Relaxed structures: TiO2

In TiO2, one Ti atom in 8 was replaced by In, Hf or W. All runs used one cell of 24 atoms, in which the atoms and the lattice relaxed.

TiO2 (Pnma), relaxed in SOGGA11 (VASP):
{"group": "Pnma", "cell": {"a": 9.54, "b": 2.968, "c": 5.068}, "sites": [["O", "4c", 0.0364, 0.75, 0.1943], ["O", "4c", 0.2301, 0.75, 0.8414], ["Ti", "4c", 0.1394, 0.25, 0.0596]]}

TiO2 (Pnma), relaxed in r2SCAN+rVV10 (our DFT code):
{"group": "Pnma", "cell": {"a": 9.311, "b": 2.954, "c": 4.846}, "sites": [["O", "4c", 0.0213, 0.75, 0.213], ["O", "4c", 0.2384, 0.75, 0.897], ["Ti", "4c", 0.1352, 0.25, 0.0998]]}

TiO2 (Pnma), relaxed in B3LYP (our DFT code):
{"group": "Pnma", "cell": {"a": 9.528, "b": 2.977, "c": 4.944}, "sites": [["O", "4c", 0.0328, 0.75, 0.1997], ["O", "4c", 0.2326, 0.75, 0.8611], ["Ti", "4c", 0.1384, 0.25, 0.0775]]}

In substituting for Ti in TiO2 (Pnma), 1 in 8, spin-polarized, relaxed in r2SCAN (our DFT code):
24
Lattice="0.0447 3.0071 4.9423 0.0447 -3.0071 4.9423 9.5671 0 0.0862" pbc="T T T"
O 5.137 -0.74 1.544
O 2.731 0.752 1.875
Ti 6.169 0.752 2.183
Ti 3.503 -0.72 2.867
O 7.042 -0.763 3.199
O 4.59 0.752 3.518
O 9.235 -2.255 3.99
O 9.237 0.752 3.966
O 2.322 -0.598 4.267
O 2.322 2.102 4.267
Ti 8.268 -0.725 4.645
Ti 8.268 2.228 4.645
In 1.445 -2.255 5.233
Ti 1.336 0.752 5.435
O 7.371 -2.255 5.676
O 7.332 0.752 5.65
O 0.219 -0.65 5.924
O 0.219 2.154 5.924
O 5.182 -0.764 6.487
O 2.587 0.752 6.829
Ti 6.153 0.752 7.144
Ti 3.548 -0.783 7.81
O 7.087 -0.74 8.141
O 4.574 0.752 8.428

In substituting for Ti in TiO2 (Pnma), 1 in 8, spin-polarized, relaxed in PBEsol (our DFT code) (doubtful):
24
Lattice="0.0454 2.9945 4.9513 0.0454 -2.9945 4.9513 9.5415 0 0.0881" pbc="T T T"
O 5.133 -0.741 1.552
O 2.736 0.749 1.851
Ti 6.146 0.749 2.219
Ti 3.499 -0.717 2.848
O 7.019 -0.757 3.228
O 4.575 0.749 3.516
O 9.195 -2.246 4.005
O 9.21 0.749 3.994
O 2.31 -0.583 4.244
O 2.31 2.08 4.244
Ti 8.244 -0.727 4.681
Ti 8.244 2.224 4.681
In 1.454 -2.246 5.213
Ti 1.329 0.749 5.427
O 7.349 -2.246 5.707
O 7.317 0.749 5.687
O 0.221 -0.651 5.933
O 0.221 2.148 5.933
O 5.178 -0.756 6.504
O 2.591 0.749 6.817
Ti 6.142 0.749 7.18
Ti 3.545 -0.78 7.8
O 7.065 -0.741 8.179
O 4.557 0.749 8.442

In substituting for Ti in TiO2 (Pnma), 1 in 8, spin-polarized, relaxed in SOGGA11 (VASP):
24
Lattice="0.0034 3.0196 5.1449 0.0034 -3.0196 5.1449 9.7834 0 0.0078" pbc="T T T"
O 5.3 -0.741 1.618
O 2.805 0.755 1.853
Ti 6.267 0.755 2.323
Ti 3.599 -0.694 2.909
O 7.117 -0.734 3.423
O 4.634 0.755 3.608
O 9.216 0.755 4.068
O 9.245 -2.265 4.152
O 2.354 -0.617 4.285
O 2.354 2.127 4.285
Ti 8.322 -0.781 4.883
Ti 8.322 2.291 4.883
In 1.446 -2.265 5.314
Ti 1.52 0.755 5.545
O 7.505 -2.265 6.001
O 0.27 -0.579 5.993
O 7.471 0.755 5.999
O 0.27 2.088 5.993
O 5.303 -0.769 6.763
O 2.653 0.755 6.95
Ti 6.228 0.755 7.423
Ti 3.603 -0.816 8.054
O 7.12 -0.776 8.568
O 4.558 0.755 8.681

In substituting for Ti in TiO2 (Pnma), 1 in 8, spin-polarized, relaxed in r2SCAN+rVV10 (our DFT code):
24
Lattice="0.0524 3.0011 4.8727 0.0524 -3.0011 4.8727 9.4871 0 0.1007" pbc="T T T"
O 5.046 -0.739 1.489
O 2.677 0.75 1.959
Ti 6.104 0.75 2.081
Ti 3.493 -0.722 2.912
O 7.018 -0.761 3.061
O 4.607 0.75 3.511
O 9.229 -2.251 3.903
O 9.234 0.75 3.882
O 2.344 -0.597 4.33
O 2.344 2.097 4.33
Ti 8.226 -0.721 4.506
Ti 8.226 2.222 4.506
In 1.414 -2.251 5.249
Ti 1.31 0.75 5.445
O 7.294 -2.251 5.499
O 7.254 0.75 5.475
O 0.165 -0.647 5.876
O 0.165 2.148 5.876
O 5.098 -0.761 6.361
O 2.541 0.75 6.852
Ti 6.1 0.75 6.976
Ti 3.546 -0.779 7.785
O 7.07 -0.739 7.934
O 4.599 0.75 8.355

In substituting for Ti in TiO2 (Pnma), 1 in 8, spin-polarized, relaxed in B3LYP (our DFT code):
24
Lattice="0.0081 3.033 5.0135 0.0081 -3.033 5.0135 9.7256 0 0.0151" pbc="T T T"
O 5.269 -0.735 1.581
O 2.825 0.758 1.801
Ti 6.26 0.758 2.195
Ti 3.571 -0.688 2.843
O 7.093 -0.818 3.318
O 4.597 0.758 3.534
O 9.289 -2.275 3.988
O 9.179 0.758 3.972
O 2.313 -0.601 4.189
O 2.313 2.117 4.189
Ti 8.294 -0.664 4.773
Ti 8.294 2.181 4.773
In 1.531 -2.275 5.213
Ti 1.38 0.758 5.406
O 7.51 -2.275 5.845
O 7.434 0.758 5.79
O 0.252 -0.694 5.868
O 0.252 2.21 5.868
O 5.277 -0.781 6.594
O 2.587 0.758 6.774
Ti 6.158 0.758 7.334
Ti 3.579 -0.829 7.856
O 7.101 -0.698 8.331
O 4.54 0.758 8.47

Hf substituting for Ti in TiO2 (Pnma), 1 in 8, relaxed in r2SCAN (our DFT code):
24
Lattice="0.0181 2.9972 4.9167 0.0181 -2.9972 4.9167 9.5066 0 0.0349" pbc="T T T"
O 5.046 -0.745 1.485
O 2.62 0.749 1.881
Ti 6.089 0.749 2.086
Ti 3.51 -0.726 2.868
O 6.984 -0.756 3.109
O 4.54 0.749 3.497
O 9.2 -2.248 3.932
O 9.199 0.749 3.915
O 2.273 -0.665 4.277
O 2.273 2.163 4.277
Ti 8.193 -0.727 4.537
Ti 8.193 2.226 4.537
Hf 1.363 -2.248 5.246
Ti 1.293 0.749 5.396
O 7.289 -2.248 5.576
O 7.26 0.749 5.552
O 0.227 -0.683 5.926
O 0.227 2.182 5.926
O 5.065 -0.753 6.401
O 2.545 0.749 6.782
Ti 6.074 0.749 7.01
Ti 3.528 -0.773 7.784
O 7.002 -0.743 8.026
O 4.52 0.749 8.395

Hf substituting for Ti in TiO2 (Pnma), 1 in 8, relaxed in PBEsol (our DFT code):
24
Lattice="0.0168 2.984 4.924 0.0168 -2.984 4.924 9.5194 0 0.0324" pbc="T T T"
O 5.087 -0.744 1.501
O 2.652 0.746 1.788
Ti 6.101 0.746 2.164
Ti 3.508 -0.725 2.793
O 6.963 -0.751 3.198
O 4.51 0.746 3.479
O 9.175 -2.238 3.95
O 9.181 0.746 3.948
O 2.243 -0.65 4.191
O 2.243 2.142 4.191
Ti 8.198 -0.726 4.621
Ti 8.198 2.218 4.621
Hf 1.375 -2.238 5.169
Ti 1.293 0.746 5.331
O 7.298 0.746 5.647
O 7.326 -2.238 5.668
O 0.261 -0.688 5.924
O 0.261 2.18 5.924
O 5.103 -0.748 6.425
O 2.577 0.746 6.705
Ti 6.087 0.746 7.097
Ti 3.525 -0.767 7.717
O 6.98 -0.741 8.122
O 4.489 0.746 8.392

Hf substituting for Ti in TiO2 (Pnma), 1 in 8, relaxed in SOGGA11 (VASP):
24
Lattice="0.0107 3.0071 5.101 0.0107 -3.0071 5.101 9.625 0 0.0216" pbc="T T T"
O 5.19 -0.745 1.596
O 2.678 0.752 1.785
Ti 6.209 0.752 2.272
Ti 3.522 -0.714 2.845
O 7.023 -0.762 3.389
O 4.495 0.752 3.562
O 9.207 0.752 4.104
O 9.233 -2.255 4.156
O 2.251 -0.687 4.255
O 2.251 2.191 4.255
Ti 8.261 -0.713 4.823
Ti 8.261 2.216 4.823
Hf 1.384 -2.255 5.292
Ti 1.345 0.752 5.479
O 7.389 0.752 5.911
O 7.412 -2.255 5.964
O 0.32 -0.68 6.085
O 0.32 2.183 6.085
O 5.2 -0.758 6.697
O 2.617 0.752 6.842
Ti 6.134 0.752 7.397
Ti 3.533 -0.79 7.945
O 7.033 -0.742 8.49
O 4.488 0.752 8.63

Hf substituting for Ti in TiO2 (Pnma), 1 in 8, relaxed in r2SCAN+rVV10 (our DFT code):
24
Lattice="0.0194 2.9908 4.8721 0.0194 -2.9908 4.8721 9.4074 0 0.0376" pbc="T T T"
O 4.942 -0.744 1.442
O 2.559 0.748 1.973
Ti 6.01 0.748 1.993
Ti 3.488 -0.726 2.919
O 6.946 -0.754 2.978
O 4.548 0.748 3.496
O 9.162 0.748 3.849
O 9.159 -2.243 3.864
O 2.285 -0.663 4.347
O 2.285 2.159 4.347
Ti 8.124 -0.727 4.422
Ti 8.124 2.222 4.422
Hf 1.335 -2.243 5.281
O 7.182 -2.243 5.423
Ti 1.266 0.748 5.42
O 7.154 0.748 5.399
O 0.171 -0.681 5.9
O 0.171 2.176 5.9
O 4.961 -0.752 6.314
O 2.485 0.748 6.828
Ti 6.001 0.748 6.871
Ti 3.507 -0.77 7.791
O 6.965 -0.742 7.851
O 4.529 0.748 8.351

Hf substituting for Ti in TiO2 (Pnma), 1 in 8, relaxed in HSE06 (our DFT code):
24
Lattice="0.0199 2.9941 4.9267 0.0199 -2.9941 4.9267 9.5335 0 0.0385" pbc="T T T"
O 5.116 -0.747 1.531
O 2.669 0.749 1.768
Ti 6.123 0.749 2.195
Ti 3.513 -0.724 2.773
O 6.967 -0.753 3.233
O 4.5 0.749 3.464
O 9.165 -2.246 3.983
O 9.167 0.749 3.969
O 2.246 -0.656 4.167
O 2.246 2.153 4.167
Ti 8.206 -0.726 4.649
Ti 8.206 2.223 4.649
Hf 1.386 -2.246 5.151
Ti 1.311 0.749 5.31
O 7.344 -2.246 5.706
O 7.318 0.749 5.683
O 0.284 -0.681 5.901
O 0.284 2.178 5.901
O 5.136 -0.75 6.457
O 2.588 0.749 6.683
Ti 6.105 0.749 7.128
Ti 3.533 -0.773 7.7
O 6.987 -0.744 8.16
O 4.478 0.749 8.377

Hf substituting for Ti in TiO2 (Pnma), 1 in 8, relaxed in B3LYP (our DFT code):
24
Lattice="0.019 3.0169 4.9831 0.019 -3.0169 4.9831 9.6321 0 0.0368" pbc="T T T"
O 5.171 -0.748 1.549
O 2.681 0.754 1.831
Ti 6.193 0.754 2.157
Ti 3.544 -0.724 2.863
O 7.051 -0.764 3.237
O 4.543 0.754 3.511
O 9.266 -2.263 4.04
O 9.241 0.754 3.992
O 2.284 -0.679 4.249
O 2.284 2.187 4.249
Ti 8.281 -0.726 4.641
Ti 8.281 2.235 4.641
Hf 1.392 -2.263 5.267
Ti 1.344 0.754 5.43
O 7.405 -2.263 5.741
O 7.379 0.754 5.711
O 0.291 -0.674 5.964
O 0.291 2.182 5.964
O 5.19 -0.76 6.532
O 2.606 0.754 6.786
Ti 6.167 0.754 7.151
Ti 3.563 -0.785 7.846
O 7.07 -0.744 8.22
O 4.524 0.754 8.463

W substituting for Ti in TiO2 (Pnma), 1 in 8, spin-polarized, relaxed in r2SCAN (our DFT code):
24
Lattice="0.0048 2.969 4.8955 0.0048 -2.969 4.8955 9.496 0 0.0093" pbc="T T T"
O 5.031 -0.745 1.451
O 2.519 0.742 1.791
Ti 6.072 0.742 2.051
Ti 3.514 -0.755 2.836
O 6.975 -0.749 3.084
O 4.478 0.742 3.463
O 9.251 -2.227 3.905
O 9.209 0.742 3.889
O 2.187 -0.754 4.238
O 2.187 2.238 4.238
Ti 8.192 -0.719 4.521
Ti 8.192 2.203 4.521
W 1.331 -2.227 5.241
Ti 1.306 0.742 5.34
O 7.27 -2.227 5.526
O 7.268 0.742 5.524
O 0.201 -0.736 5.922
O 0.201 2.22 5.922
O 5.036 -0.739 6.346
O 2.569 0.742 6.714
Ti 6.069 0.742 6.979
Ti 3.519 -0.729 7.732
O 6.98 -0.736 7.979
O 4.508 0.742 8.387

W substituting for Ti in TiO2 (Pnma), 1 in 8, spin-polarized, relaxed in PBEsol (our DFT code):
24
Lattice="0.0082 2.9509 4.8852 0.0082 -2.9509 4.8852 9.4998 0 0.0157" pbc="T T T"
O 5.036 -0.737 1.45
O 2.533 0.738 1.745
Ti 6.077 0.738 2.085
Ti 3.527 -0.754 2.787
O 6.958 -0.744 3.127
O 4.46 0.738 3.46
O 9.252 -2.213 3.901
O 9.223 0.738 3.902
O 2.174 -0.777 4.192
O 2.174 2.252 4.192
Ti 8.191 -0.714 4.545
Ti 8.191 2.19 4.545
W 1.305 -2.213 5.224
Ti 1.326 0.738 5.265
O 7.301 -2.213 5.565
O 7.296 0.738 5.56
O 0.228 -0.747 5.926
O 0.228 2.223 5.926
O 5.044 -0.738 6.335
O 2.597 0.738 6.64
Ti 6.071 0.738 7.004
Ti 3.535 -0.721 7.672
O 6.966 -0.732 8.012
O 4.5 0.738 8.373

W substituting for Ti in TiO2 (Pnma), 1 in 8, spin-polarized, relaxed in SOGGA11 (VASP):
24
Lattice="-0.0162 2.9717 5.0888 -0.0162 -2.9717 5.0888 9.6273 0 -0.0312" pbc="T T T"
O 5.145 -0.736 1.545
O 2.567 0.743 1.645
Ti 6.193 0.743 2.233
Ti 3.569 -0.764 2.759
O 7.008 -0.756 3.353
O 4.412 0.743 3.521
O 9.292 -2.229 4.095
O 9.245 0.743 4.091
O 2.144 -0.819 4.241
O 2.144 2.305 4.241
Ti 8.252 -0.707 4.817
Ti 8.252 2.192 4.817
W 1.318 -2.229 5.307
Ti 1.345 0.743 5.373
O 7.389 -2.229 5.905
O 7.394 0.743 5.883
O 0.279 -0.768 6.11
O 0.279 2.254 6.11
O 5.129 -0.75 6.634
O 2.627 0.743 6.764
Ti 6.143 0.743 7.388
Ti 3.553 -0.722 7.848
O 6.992 -0.73 8.442
O 4.465 0.743 8.633

W substituting for Ti in TiO2 (Pnma), 1 in 8, spin-polarized, relaxed in r2SCAN+rVV10 (our DFT code):
24
Lattice="0.0104 2.9629 4.8434 0.0104 -2.9629 4.8434 9.3937 0 0.0201" pbc="T T T"
O 4.917 -0.743 1.412
O 2.458 0.741 1.89
Ti 5.996 0.741 1.959
Ti 3.499 -0.755 2.887
O 6.937 -0.746 2.949
O 4.489 0.741 3.469
O 9.219 -2.222 3.836
O 9.179 0.741 3.825
O 2.2 -0.749 4.305
O 2.2 2.23 4.305
Ti 8.128 -0.72 4.397
Ti 8.128 2.201 4.397
W 1.301 -2.222 5.279
O 7.166 -2.222 5.363
Ti 1.285 0.741 5.358
O 7.161 0.741 5.36
O 0.145 -0.74 5.891
O 0.145 2.221 5.891
O 4.928 -0.738 6.256
O 2.515 0.741 6.756
Ti 6.003 0.741 6.829
Ti 3.509 -0.726 7.731
O 6.947 -0.735 7.793
O 4.522 0.741 8.342

W substituting for Ti in TiO2 (Pnma), 1 in 8, spin-polarized, relaxed in HSE06 (our DFT code):
24
Lattice="-0.0064 2.9677 4.9228 -0.0064 -2.9677 4.9228 9.4774 0 -0.0125" pbc="T T T"
O 5.057 -0.743 1.483
O 2.559 0.742 1.73
Ti 6.067 0.742 2.12
Ti 3.467 -0.739 2.78
O 6.932 -0.749 3.165
O 4.44 0.742 3.432
O 9.169 -2.226 3.949
O 9.123 0.742 3.92
O 2.182 -0.71 4.161
O 2.182 2.194 4.161
Ti 8.152 -0.715 4.608
Ti 8.152 2.198 4.608
W 1.343 -2.226 5.161
Ti 1.285 0.742 5.317
O 7.265 -2.226 5.627
O 7.252 0.742 5.616
O 0.236 -0.697 5.921
O 0.236 2.181 5.921
O 5.051 -0.741 6.406
O 2.564 0.742 6.672
Ti 6.038 0.742 7.077
Ti 3.461 -0.745 7.703
O 6.925 -0.735 8.088
O 4.437 0.742 8.37

W substituting for Ti in TiO2 (Pnma), 1 in 8, spin-polarized, relaxed in B3LYP (our DFT code):
24
Lattice="-0.006 2.9929 4.9768 -0.006 -2.9929 4.9768 9.5775 0 -0.0116" pbc="T T T"
O 5.122 -0.748 1.508
O 2.572 0.748 1.761
Ti 6.14 0.748 2.109
Ti 3.502 -0.747 2.845
O 7.012 -0.76 3.191
O 4.472 0.748 3.468
O 9.265 -2.245 4.009
O 9.201 0.748 3.958
O 2.208 -0.731 4.227
O 2.208 2.227 4.227
Ti 8.232 -0.719 4.622
Ti 8.232 2.216 4.622
W 1.366 -2.245 5.245
Ti 1.31 0.748 5.411
O 7.334 -2.245 5.681
O 7.326 0.748 5.667
O 0.247 -0.7 5.973
O 0.247 2.196 5.973
O 5.116 -0.748 6.485
O 2.588 0.748 6.76
Ti 6.111 0.748 7.117
Ti 3.496 -0.749 7.821
O 7.006 -0.737 8.167
O 4.477 0.748 8.459
